Trigonal KCrS2O8 from first principles

The starting structure is a calculated one from the Open Quantum Materials Database.

We optimised the atoms and lattice with plane-wave PBEsol in VASP, keeping the symmetry. We then ran the hybrid HSE06 (VASP) and PBEsol+U+SOC (VASP; U = 3 eV on Cr d) on the result.

Computing times, on virtual CPUs of a shared Intel Xeon server
Method | k-points | One run
PBEsol (VASP) | 6×6×3 | not given
PBEsol+U+SOC (VASP) | 6×6×3 | not given
r2SCAN (VASP) | 6×6×3 | not given
OFR2 (VASP) | 6×6×3 | not given
DD-r2SCANH (VASP) | 4×4×2 | not given
HSE06 (VASP) | 3×3×2 | not given
PBEsol+DMFT (w2dynamics) | 8×8×4 | 8.2 min on 8 CPUs
One run is the wall time to compute the 12-atom cell from scratch, at fixed geometry with those k-points, plus any analysis of its bands, orbitals and charges, which differs between methods. One run of DD-r2SCANH (VASP) leaves out the run for its permittivity. Semilocal runs correct the energies, forces and stresses of HSE06 (VASP) for a coarse k-mesh, and a single run's time leaves them out. DMFT's k-points and times are for primitive cells, which can have fewer atoms, and one run covers its bands and all the iterations of its loop.

The formation energy's elemental references include the S8 molecule. The HSE06 k-mesh is coarse, which can put its gap about 0.05 eV off. The spins were started parallel, and another order may lie lower.

Trigonal, P-3 (No. 147), with a = 4.765 Å, c = 8.053 Å
O 2d (1/3, 2/3, 0.111), 6g (0.0589, 0.3536, 0.354)
S 2d (1/3, 2/3, 0.292)
K 1a (0, 0, 0)
Cr 1b (0, 0, 1/2)

Method | Band gap (eV) | Formation energy (eV/atom) | Spin moment per atom (μB) | Volume per atom (Å³)
PBEsol | 2.03 | −1.758 | 0.25 | 13.19
HSE06 | 5.10 | n/a | 0.25 | n/a
PBEsol+U+SOC | 3.07 | n/a | 0.25 | n/a

In PBEsol the valence edge is mainly Cr d; the conduction edge is mainly Cr d. The hybrid DD-r2SCANH in the program VASP disagrees on the band gap, giving 7.38 eV. The machine-learned potential MACE-MPA-0 disagrees on the volume per atom, giving 14.28 Å³. Dynamical mean-field theory (PBEsol+DMFT in w2dynamics; U = 5.7 eV and J = 0.7 eV on Cr d; a static U of 8 eV on O p and 3 eV on S p) describes the paramagnet at 600 K. Such results depend on U and J, and a gap is typically 0.6 eV off. The paramagnet is an insulator, whose states are 83% Cr d just below the gap and 86% just above. It has a gap of about 3.1 eV and unscreened d moments of up to 2.9 μB.

The measured saturation moment per atom is 0.25 μB at 2 K (West et al., 2008; it includes the orbital moment), while PBEsol gives 0.25 μB.

At 0 K, PBEsol finds no imaginary vibration at the zone centre.